Computed properties of Zn2HgSe3 (I212121)

Zn2HgSe3 was modelled from ZnTe (P3121) by replacing 33.3% of the Zn by Hg in an ordered pattern, then replacing Te by Se.

Method
Our DFT code relaxed the cell in r2SCAN, with our DFT code's soft PAW datasets, plane waves to 500 eV, Gaussian smearing of 0.1 eV. A copy was also relaxed with the hybrid HSE06 (our DFT code) and PBEsol (our DFT code).

Computing times, on virtual CPUs of a shared AMD EPYC server
Method | k-points | One run
r2SCAN (our DFT code) | 7×7×7 | 2.6 min on 2 CPUs
PBEsol (our DFT code) | 7×7×7 | 2.6 min on 1 CPU
OFR2 (VASP) | 7×7×7 | not given
r2SCAN+SOC (our DFT code) | 7×7×7 | 3.1 min on 8 CPUs
HSE06 (our DFT code) | 7×7×7 | 2.3 min on 16 CPUs
HISS (our DFT code) | 7×7×7 | 2.5 min on 16 CPUs
One run is the wall time to compute the 12-atom cell from scratch, at fixed geometry with those k-points, plus any analysis of its bands, orbitals and charges, which differs between methods.

Spin-orbit coupling is left out of the properties listed below, though the crystal holds Hg. The density of states is a broadened average over interpolated bands, and can be 20% or more from the value at the Fermi level itself.

Structure
The crystal is orthorhombic (I212121). Its primitive cell in extended XYZ format, in Å:
12
Lattice="-4.1283 0 0 0 6.9649 0 2.0641 -3.4824 -9.3322" pbc="T T T"
Zn 0 3.455 -6.221
Zn -2.064 0.028 -6.221
Zn -1.032 1.741 -3.201
Zn 1.032 1.741 -9.242
Hg -3.096 5.224 -3.088
Hg -3.096 1.741 -0.023
Se -0.284 3.482 -1.555
Se -1.78 0 -1.555
Se 1.032 -1.741 -7.618
Se -1.032 1.741 -7.779
Se -1.032 -1.741 -4.825
Se -3.096 1.741 -4.664

Properties
Band gap (eV): r2SCAN gives 0.05, HSE06 gives 0.42, PBEsol gives 0.00
Formation energy (eV/atom): r2SCAN gives −0.493, HSE06 gives −0.518, PBEsol gives −0.381
Volume per atom (Å³): r2SCAN gives 22.36, HSE06 gives 22.52, PBEsol gives 21.79
Density of states within 0.4 eV of E_F (states/eV per atom): PBEsol gives 0.07
Highest phonon at Γ (cm⁻¹): r2SCAN gives 217, PBEsol gives 222

The hybrid HISS in our DFT code disagrees on the band gap, giving 0.84 eV. The force field Stillinger-Weber disagrees on the highest TO phonon at Γ, giving 299 cm⁻¹.

Stability
At 0 K, r2SCAN finds a vibration that is very soft or unstable.